BaPdO3 (P63mc)

The starting structure is a calculated one from the Open Quantum Materials Database.

How was it computed?
We optimised the atoms and lattice with plane-wave HSE06 in our DFT code, keeping the symmetry. For comparison we relaxed it with r2SCAN (our DFT code), the machine-learned potential SevenNet-0 and r2SCAN+rVV10 (our DFT code).

Computing times, on virtual CPUs of a shared AMD EPYC server
Method | k-points | One run
HSE06 (our DFT code) | 5×5×5 | 78 s on 2 CPUs
r2SCAN (our DFT code) | 5×5×5 | 40 s on 1 CPU
r2SCAN+rVV10 (our DFT code) | 5×5×5 | 27 s on 1 CPU
mBEEF (VASP) | 5×5×5 | not given
HISS (our DFT code) | 3×3×3 | 50 s on 1 CPU
SevenNet-0 | n/a | under 1 s on 1 CPU
PBEsol+DMFT (w2dynamics) | 6×8×8 | not given
One run is the wall time to compute the 10-atom cell from scratch, at fixed geometry with those k-points, plus any analysis of its bands, orbitals and charges, which differs between methods. DMFT's k-points and times are for primitive cells, which can have fewer atoms, and one run covers its bands and all the iterations of its loop.

Where are the atoms?
The crystal is hexagonal (P63mc). Its primitive cell in POSCAR format:
BaPdO3
1.0
5.7357 0 0
-2.8679 4.9673 0
0 0 5.3087
O Pd Ba
6 2 2
Direct
0.1498 0.8502 0.3971
0.2997 0.1498 0.8971
0.1498 0.2997 0.3971
0.8502 0.1498 0.8971
0.7003 0.8502 0.3971
0.8502 0.7003 0.8971
0 0 0.1493
0 0 0.6493
0.3333 0.6667 0.0106
0.6667 0.3333 0.5106

Pd has 6 O at 1.99 to 2.00 Å.

What does the calculation predict?
Property | HSE06 | r2SCAN | SevenNet-0 | r2SCAN+rVV10
Band gap (eV) | 3.48 | 1.94 | n/a | 1.89
Formation energy (eV/atom) | −1.455 | −1.650 | −1.432 | −1.705
Volume per atom (Å³) | 15.12 | 15.09 | 15.87 | 14.76
Bulk modulus (GPa) | n/a | n/a | 51 | n/a
Harmonic-mean electron mass (m_e) | n/a | 1.462 | n/a | 1.287
Shear modulus (GPa) | n/a | n/a | 23 | n/a

In HSE06 the gap is indirect. mBEEF in the program VASP disagrees on the harmonic-mean electron mass, giving 1.845 m_e. Dynamical mean-field theory (PBEsol+DMFT in w2dynamics; U = 5.2 eV and J = 0.7 eV on Pd d; a static U of 8 eV on O p) describes the paramagnet at 600 K. Such results depend on U and J, and a gap is typically 0.6 eV off. The paramagnet is an insulator, whose states are 48% Pd d just below the gap and 49% just above. It has a gap of about 2.8 eV and no large unscreened d moment.

What is known of its stability?
At 0 K, PBEsol in our DFT code finds no imaginary vibration at the zone centre.